Te3Se5O18 (R3)

Te3Se5O18 was modelled from Te4O9 (R-3) by replacing 62.5% of the Te by Se in an ordered pattern.

Our DFT code relaxed the cell in r2SCAN+D3(BJ), with our DFT code's soft PAW datasets, plane waves to 500 eV, Gaussian smearing of 0.02 eV. That geometry also served for the hybrid HSE06+D3(BJ) (VASP). A copy was also relaxed with rVV10 (our DFT code).

Computing times, on virtual CPUs of a shared AMD EPYC server
Method | k-points | One run
r2SCAN+D3(BJ) (our DFT code) | 3×3×3 | 67 s on 1 CPU
rVV10 (our DFT code) | 3×3×3 | 53 s on 1 CPU
r2SCAN (VASP) | 3×3×3 | not given
OFR2 (VASP) | 3×3×3 | not given
PBE0 (VASP) | 2×2×2 | not given
HSE06+D3(BJ) (VASP) | 2×2×2 | not given
One run is the wall time to compute the 26-atom cell from scratch, at fixed geometry with those k-points, plus any analysis of its bands, orbitals and charges, which differs between methods.

Spin-orbit coupling is left out of the properties listed below, though the crystal holds Te.

The crystal is trigonal, R3 (No. 146, hexagonal axes), with a = 9.057 Å, c = 14.112 Å. Its sites are O 9b (0.0236, 0.1727, 0.2615), 9b (0.6479, 0.1669, 0.0716), 9b (0.0660, 0.6252, 0.2167), 9b (0.0971, 0.4063, 0.1227), 9b (0.4906, 0.1911, 0.2291), 9b (0.1760, 0.1353, 0.1074); Se 3a (0, 0, 0.1949), 3a (0, 0, 0.8075), 9b (0.0307, 0.4031, 0.2369); Te 9b (0.3068, 0.3720, 0.0868).

Property | Method and value
Band gap (eV) | r2SCAN+D3(BJ) gives 1.94, HSE06+D3(BJ) gives 2.82, rVV10 gives 0.99
Formation energy (eV/atom) | r2SCAN+D3(BJ) gives −0.694, rVV10 gives −0.725
Volume per atom (Å³) | r2SCAN+D3(BJ) gives 12.85, rVV10 gives 13.46
Bulk modulus (GPa) | rVV10 gives 42

In r2SCAN+D3(BJ) the valence edge is mainly O p. PBE0 typically makes a semiconductor's gap 0.5 eV too wide. The hybrid PBE0 in the program VASP disagrees on the band gap, giving 3.53 eV.

At 0 K, r2SCAN+D3(BJ) finds no imaginary vibration at the zone centre. Its r2SCAN+D3(BJ) energy of mixing from Te4O9 and Se4O9 in the R-3 structure is +50 meV/atom.